Relaxed structures: BaLa2ZnS5

In BaLa2ZnS5, one La atom in 8 was replaced by Y, Ce or Hf. All runs used one cell of 36 atoms, in which the atoms and the lattice relaxed.

BaLa2ZnS5 (I4/mcm), relaxed in PBEsol:
{"group": "I4/mcm", "cell": {"a": 7.878, "c": 13.51}, "sites": [["Ba", "4a", 0, 0, 0.25], ["La", "8h", 0.1615, 0.3385, 0.5], ["S", "4c", 0, 0, 0], ["S", "16l", 0.1511, 0.3489, 0.1365], ["Zn", "4b", 0, 0.5, 0.25]]}

Y substituting for La in BaLa2ZnS5 (I4/mcm), 1 in 8, relaxed in PBEsol:
{"group": "Cmm2", "cell": {"a": 11.114, "b": 13.496, "c": 11.071}, "sites": [["Ba", "4c", 0.25, 0.25, 0.0006], ["Ba", "4c", 0.25, 0.25, 0.5007], ["La", "2a", 0, 0, 0.9091], ["La", "2b", 0, 0.5, 0.0886], ["La", "2b", 0, 0.5, 0.411], ["La", "4d", 0.1608, 0, 0.2524], ["La", "4d", 0.162, 0.5, 0.7491], ["S", "4d", 0.2468, 0, 0.5007], ["S", "4d", 0.2498, 0, 0.9995], ["S", "4e", 0, 0.1345, 0.407], ["S", "4e", 0, 0.1361, 0.1009], ["S", "4e", 0, 0.3626, 0.9017], ["S", "4e", 0, 0.3638, 0.5981], ["S", "8f", 0.1478, 0.1339, 0.7441], ["S", "8f", 0.1511, 0.3629, 0.2502], ["Y", "2a", 0, 0, 0.5856], ["Zn", "4e", 0, 0.2487, 0.2539], ["Zn", "4e", 0, 0.2501, 0.7495]]}

Y substituting for La in BaLa2ZnS5 (I4/mcm), 1 in 8, relaxed in r2SCAN:
{"group": "Cmm2", "cell": {"a": 11.3, "b": 13.658, "c": 11.248}, "sites": [["Ba", "4c", 0.25, 0.25, 0.0006], ["Ba", "4c", 0.25, 0.25, 0.5008], ["La", "2a", 0, 0, 0.9106], ["La", "2b", 0, 0.5, 0.0866], ["La", "2b", 0, 0.5, 0.4126], ["La", "4d", 0.1625, 0, 0.2525], ["La", "4d", 0.1638, 0.5, 0.7488], ["S", "4d", 0.2465, 0, 0.5007], ["S", "4d", 0.2498, 0, 0.9993], ["S", "4e", 0, 0.1346, 0.4056], ["S", "4e", 0, 0.1362, 0.1026], ["S", "4e", 0, 0.3623, 0.8999], ["S", "4e", 0, 0.3637, 0.5995], ["S", "8f", 0.1465, 0.1342, 0.7445], ["S", "8f", 0.1495, 0.3627, 0.2505], ["Y", "2a", 0, 0, 0.5836], ["Zn", "4e", 0, 0.2488, 0.2538], ["Zn", "4e", 0, 0.2499, 0.7491]]}

Y substituting for La in BaLa2ZnS5 (I4/mcm), 1 in 8, relaxed in HSE06:
{"group": "Cmm2", "cell": {"a": 11.274, "b": 13.673, "c": 11.22}, "sites": [["Ba", "4c", 0.25, 0.25, 0.0011], ["Ba", "4c", 0.25, 0.25, 0.501], ["La", "2a", 0, 0, 0.9101], ["La", "2b", 0, 0.5, 0.0867], ["La", "2b", 0, 0.5, 0.4125], ["La", "4d", 0.1624, 0, 0.2524], ["La", "4d", 0.1636, 0.5, 0.7489], ["S", "4d", 0.2467, 0, 0.5007], ["S", "4d", 0.2498, 0, 0.9993], ["S", "4e", 0, 0.1334, 0.4053], ["S", "4e", 0, 0.1351, 0.1027], ["S", "4e", 0, 0.3633, 0.8998], ["S", "4e", 0, 0.3648, 0.5998], ["S", "8f", 0.1463, 0.1331, 0.7443], ["S", "8f", 0.1493, 0.3638, 0.2504], ["Y", "2a", 0, 0, 0.5839], ["Zn", "4e", 0, 0.2487, 0.2538], ["Zn", "4e", 0, 0.2497, 0.7492]]}

Ce substituting for La in BaLa2ZnS5 (I4/mcm), 1 in 8, spin-polarized, relaxed in PBEsol:
{"group": "Cmm2", "cell": {"a": 11.128, "b": 13.508, "c": 11.112}, "sites": [["Ba", "4c", 0.25, 0.25, 0.5009], ["Ba", "4c", 0.25, 0.25, 0.9999], ["Ce", "2a", 0, 0, 0.5864], ["La", "2a", 0, 0, 0.9098], ["La", "2b", 0, 0.5, 0.089], ["La", "2b", 0, 0.5, 0.4112], ["La", "4d", 0.1611, 0, 0.2501], ["La", "4d", 0.1612, 0.5, 0.7501], ["S", "4d", 0.248, 0, 0.5007], ["S", "4d", 0.25, 0, 0.9998], ["S", "4e", 0, 0.1359, 0.4029], ["S", "4e", 0, 0.1362, 0.0994], ["S", "4e", 0, 0.3632, 0.9016], ["S", "4e", 0, 0.3637, 0.5986], ["S", "8f", 0.1501, 0.1356, 0.748], ["S", "8f", 0.1513, 0.3633, 0.2507], ["Zn", "4e", 0, 0.2497, 0.2507], ["Zn", "4e", 0, 0.25, 0.7499]]}

Ce substituting for La in BaLa2ZnS5 (I4/mcm), 1 in 8, spin-polarized, relaxed in r2SCAN:
{"group": "Cmm2", "cell": {"a": 11.318, "b": 13.674, "c": 11.306}, "sites": [["Ba", "4c", 0.25, 0.25, 0.5007], ["Ba", "4c", 0.25, 0.25, 0.9998], ["Ce", "2a", 0, 0, 0.5847], ["La", "2a", 0, 0, 0.9119], ["La", "2b", 0, 0.5, 0.0868], ["La", "2b", 0, 0.5, 0.4133], ["La", "4d", 0.1632, 0, 0.2501], ["La", "4d", 0.1635, 0.5, 0.75], ["S", "4d", 0.249, 0, 0.5004], ["S", "4d", 0.25, 0.5, 0], ["S", "4e", 0, 0.1363, 0.4005], ["S", "4e", 0, 0.1365, 0.1008], ["S", "4e", 0, 0.3631, 0.8997], ["S", "4e", 0, 0.3634, 0.6003], ["S", "8f", 0.1491, 0.1364, 0.7492], ["S", "8f", 0.1495, 0.3632, 0.2504], ["Zn", "4e", 0, 0.2498, 0.2504], ["Zn", "4e", 0, 0.2499, 0.7499]]}

Hf substituting for La in BaLa2ZnS5 (I4/mcm), 1 in 8, spin-polarized, relaxed in PBEsol:
{"group": "Cmm2", "cell": {"a": 11.111, "b": 13.441, "c": 10.982}, "sites": [["Ba", "4c", 0.25, 0.25, 0.0064], ["Ba", "4c", 0.25, 0.25, 0.4998], ["Hf", "2a", 0, 0, 0.5896], ["La", "2a", 0, 0, 0.9038], ["La", "2b", 0, 0.5, 0.0904], ["La", "2b", 0, 0.5, 0.4104], ["La", "4d", 0.159, 0, 0.2542], ["La", "4d", 0.1594, 0.5, 0.7499], ["S", "4d", 0.2414, 0, 0.5024], ["S", "4d", 0.2497, 0, 0.9981], ["S", "4e", 0, 0.1292, 0.4137], ["S", "4e", 0, 0.1355, 0.1038], ["S", "4e", 0, 0.3603, 0.9035], ["S", "4e", 0, 0.3638, 0.598], ["S", "8f", 0.1415, 0.1271, 0.7305], ["S", "8f", 0.1507, 0.3625, 0.2517], ["Zn", "4e", 0, 0.2475, 0.2587], ["Zn", "4e", 0, 0.2487, 0.75]]}

Hf substituting for La in BaLa2ZnS5 (I4/mcm), 1 in 8, spin-polarized, relaxed in r2SCAN (doubtful):
{"group": "Cmm2", "cell": {"a": 11.296, "b": 13.623, "c": 11.131}, "sites": [["Ba", "4c", 0.25, 0.25, 0.0049], ["Ba", "4c", 0.25, 0.25, 0.4996], ["Hf", "2a", 0, 0, 0.5933], ["La", "2a", 0, 0, 0.9009], ["La", "2b", 0, 0.5, 0.0868], ["La", "2b", 0, 0.5, 0.4115], ["La", "4d", 0.1604, 0, 0.2549], ["La", "4d", 0.1626, 0.5, 0.7486], ["S", "4d", 0.2418, 0, 0.5028], ["S", "4d", 0.2496, 0.5, 0.9976], ["S", "4e", 0, 0.1295, 0.413], ["S", "4e", 0, 0.1357, 0.1052], ["S", "4e", 0, 0.3599, 0.9011], ["S", "4e", 0, 0.3639, 0.5985], ["S", "8f", 0.1428, 0.1305, 0.7334], ["S", "8f", 0.1492, 0.3623, 0.2517], ["Zn", "4e", 0, 0.2471, 0.259], ["Zn", "4e", 0, 0.2489, 0.7482]]}
